Relaxed structures: CaAuZn2

Films of CaAuZn2 were cut with (001) or (010) faces. Each has the bulk's composition, and bare surfaces. Indices refer to the conventional cell of the ordered crystal (Cmcm). The in-plane lattice was held at the bulk's, and all atoms relaxed.

CaAuZn2 (Cmcm), relaxed in PBEsol:
{"group": "Cmcm", "cell": {"a": 4.491, "b": 9.943, "c": 6.784}, "sites": [["Au", "4c", 0, 0.2092, 0.25], ["Ca", "4c", 0, 0.0849, 0.75], ["Zn", "8f", 0, 0.3744, 0.561]]}

CaAuZn2 (Cmcm), relaxed in r2SCAN+SOC:
{"group": "Cmcm", "cell": {"a": 4.491, "b": 10.014, "c": 6.859}, "sites": [["Au", "4c", 0, 0.2095, 0.25], ["Ca", "4c", 0, 0.0841, 0.75], ["Zn", "8f", 0, 0.3732, 0.5614]]}

The (001) surface of CaAuZn2 (Cmcm), 10.2 Å film, relaxed in r2SCAN:
12
Lattice="5.487 0.0032 0 -1.8584 4.1126 0 0 0 22.346" pbc="T T F"
Zn 3.422 1.546 6.617
Ca 0.767 0.347 7.614
Au 1.729 3.257 7.755
Zn 3.401 1.537 9.128
Zn 0.218 2.575 9.857
Au 1.906 0.861 11.173
Ca 2.858 3.768 11.173
Zn 0.218 2.575 12.489
Zn 3.401 1.537 13.218
Au 1.729 3.257 14.591
Ca 0.767 0.347 14.732
Zn 3.422 1.546 15.729

The (001) surface of CaAuZn2 (Cmcm), 10.2 Å film, relaxed in PBEsol:
12
Lattice="5.4552 0.0008 0 -1.8494 4.0927 0 0 0 22.346" pbc="T T F"
Zn 3.41 1.541 6.648
Ca 0.773 0.349 7.684
Au 1.724 3.243 7.783
Zn 3.381 1.528 9.153
Zn 0.21 2.559 9.868
Au 1.872 0.846 11.173
Ca 2.821 3.739 11.173
Zn 0.21 2.559 12.478
Zn 3.381 1.528 13.193
Au 1.724 3.243 14.563
Ca 0.773 0.349 14.662
Zn 3.41 1.541 15.698

The (001) surface of CaAuZn2 (Cmcm), 10.2 Å film, relaxed in r2SCAN+SOC:
12
Lattice="5.4866 0.0153 0 -1.8492 4.0923 0 0 0 22.346" pbc="T T F"
Zn 3.407 1.54 6.616
Ca 0.765 0.346 7.62
Au 1.74 3.25 7.753
Zn 3.4 1.536 9.13
Zn 0.239 2.572 9.852
Au 1.909 0.863 11.173
Ca 2.876 3.763 11.173
Zn 0.239 2.572 12.494
Zn 3.4 1.536 13.216
Au 1.74 3.25 14.593
Ca 0.765 0.346 14.726
Zn 3.407 1.54 15.73

The (010) surface of CaAuZn2 (Cmcm), 9.9 Å film, relaxed in r2SCAN:
16
Lattice="6.8716 0 0 0 4.513 0 0 0 21.2533" pbc="T T F"
Ca 1.718 0 6.488
Zn 3.891 2.257 7.073
Zn 6.417 2.257 7.073
Au 5.154 0 7.607
Au 1.718 2.257 8.431
Zn 0.417 0 9.382
Zn 3.019 0 9.382
Ca 5.154 2.257 9.878
Ca 1.718 2.257 11.376
Zn 3.852 0 11.871
Zn 6.455 0 11.871
Au 5.154 2.257 12.822
Au 1.718 0 13.646
Zn 0.455 2.257 14.181
Zn 2.981 2.257 14.181
Ca 5.154 0 14.765

The (010) surface of CaAuZn2 (Cmcm), 9.9 Å film, relaxed in PBEsol:
16
Lattice="6.7839 0 0 0 4.4912 0 0 0 21.2533" pbc="T T F"
Ca 1.696 0 6.531
Zn 3.832 2.246 7.073
Zn 6.344 2.246 7.073
Au 5.088 0 7.602
Au 1.696 2.246 8.47
Zn 0.4 0 9.389
Zn 2.992 0 9.389
Ca 5.088 2.246 9.862
Ca 1.696 2.246 11.391
Zn 3.792 0 11.864
Zn 6.383 0 11.864
Au 5.088 2.246 12.783
Au 1.696 0 13.652
Zn 0.44 2.246 14.18
Zn 2.952 2.246 14.18
Ca 5.088 0 14.722

The (010) surface of CaAuZn2 (Cmcm), 9.9 Å film, relaxed in r2SCAN+SOC:
16
Lattice="6.8598 0 0 0 4.4908 0 0 0 21.2533" pbc="T T F"
Ca 1.715 0 6.483
Zn 3.883 2.245 7.082
Zn 6.407 2.245 7.082
Au 5.145 0 7.608
Au 1.715 2.245 8.436
Zn 0.411 0 9.368
Zn 3.018 0 9.368
Ca 5.145 2.245 9.882
Ca 1.715 2.245 11.372
Zn 3.841 0 11.885
Zn 6.448 0 11.885
Au 5.145 2.245 12.817
Au 1.715 0 13.645
Zn 0.453 2.245 14.172
Zn 2.977 2.245 14.172
Ca 5.145 0 14.77
